Computed properties of Hf4ZrNbC2N4 (Amm2)

Hf4ZrNbC2N4 was derived from Hf2ZrCN2 (I4mm; itself made from HfN by substitution) by replacing 50% of the Zr by Nb in an ordered pattern.

Method
Structure relaxed by PBEsol in the program VASP. Relaxed separately: the machine-learned potential PET-OMAD-S.

Computing times, on virtual CPUs of a shared server
Method | k-points | One run
PBEsol (VASP) | 7×7×7 | 3.6 min on 2 CPUs
PET-OMAD-S | n/a | under 1 s on 1 CPU
One run is the wall time to compute the 12-atom cell from scratch, at fixed geometry with those k-points, plus any analysis of its bands, orbitals and charges, which differs between methods.

The density of states is a broadened average over interpolated bands, and can be 20% or more from the value at the Fermi level itself. The formation energy's elemental references include diamond-cubic C.

Properties
Formation energy (eV/atom): PBEsol gives −1.580, PET-OMAD-S gives −1.564
Volume per atom (Å³): PBEsol gives 11.55, PET-OMAD-S gives 11.57
Bulk modulus (GPa): PET-OMAD-S gives 253
Density of states within 0.4 eV of E_F (states/eV per atom): PBEsol gives 0.28

It has no band gap in PBEsol, and the states at the Fermi level are mainly Hf d and Nb d.

Stability
At 0 K, PET-OMAD-S finds no imaginary vibration in a supercell of 48 atoms.

Structure
Orthorhombic, Amm2 (No. 38), with a = 4.515 Å, b = 4.513 Å, c = 13.607 Å
C 2a (0, 0, 0.8343), 2b (1/2, 0, 0.3350)
N 2b (1/2, 0, 0.6651), 2a (0, 0, 0.1644), 2a (0, 0, 0.5015), 2b (1/2, 0, 0.0000)
Nb 2a (0, 0, 0.6727)
Zr 2b (1/2, 0, 0.1683)
Hf 2a (0, 0, 0.9977), 2b (1/2, 0, 0.4994), 2b (1/2, 0, 0.8310), 2a (0, 0, 0.3306)